Crystal record: La3Co7Pd2 (R-3m)

This crystal was built from La3Ir7Pd2 (R-3m) by replacing Ir by Co.

How was it computed?
The DFT code relaxed the cell in r2SCAN, with the DFT code's soft PAW datasets, plane waves to 500 eV, Gaussian smearing of 0.1 eV. A copy was also relaxed with the hybrid HSE06 and PBEsol.

Computing times, on virtual CPUs of a shared AMD EPYC server
Method | k-points | One run
r2SCAN | 6×6×6 | 2 min on 2 CPUs
PBEsol | 6×6×6 | 84 s on 1 CPU
r2SCAN (second run) | 6×6×6 | 1.7 min on 1 CPU
HSE06 | 6×6×6 | 84 s on 16 CPUs
One run is the wall time to compute the 12-atom cell from scratch, at fixed geometry with those k-points, plus any analysis of its bands, orbitals and charges, which differs between methods.

r2SCAN tends to overstate a metal's moments. HSE06 tends to make a metal's bands too wide and its moments too large, so a GGA is often nearer to measurement. Bulk La3Co7Pd2 was computed with parallel spins. At its relaxed geometry under PBEsol, the lower of two antiparallel starts ends within 15 meV per magnetic atom, so the true order is left open. That test may not hold for r2SCAN, which finds much larger moments.

Where are the atoms?
The crystal is trigonal (R-3m). Its primitive cell in fractional coordinates:
a, b, c = 5.032, 5.032, 9.537 Å; α, β, γ = 105.3°, 105.3°, 60°
Pd 0.3319 0.3319 0.9957
Pd 0.6681 0.6681 0.0043
La 0 0 0
La 0.1381 0.1381 0.4144
La 0.8619 0.8619 0.5856
Co 0.5 0.5 0.5
Co 0.4202 0.9129 0.7533
Co 0.5798 0.0871 0.2467
Co 0.4202 0.4202 0.7533
Co 0.5798 0.5798 0.2467
Co 0.9129 0.4202 0.7533
Co 0.0871 0.5798 0.2467

What does the calculation predict?
Property | r2SCAN | HSE06 | PBEsol
Formation energy (eV/atom) | −0.099 | n/a | −0.122
Spin moment per atom (μB) | 0.71 | 0.93 | 0.59
Volume per atom (Å³) | 16.60 | n/a | 15.55
Bulk modulus (GPa) | n/a | n/a | 125

It has no band gap in r2SCAN. It has none in HSE06 either.

What is known of its stability?
At 0 K, the machine-learned potential PET-OMat-S finds no imaginary vibration in a supercell of 48 atoms.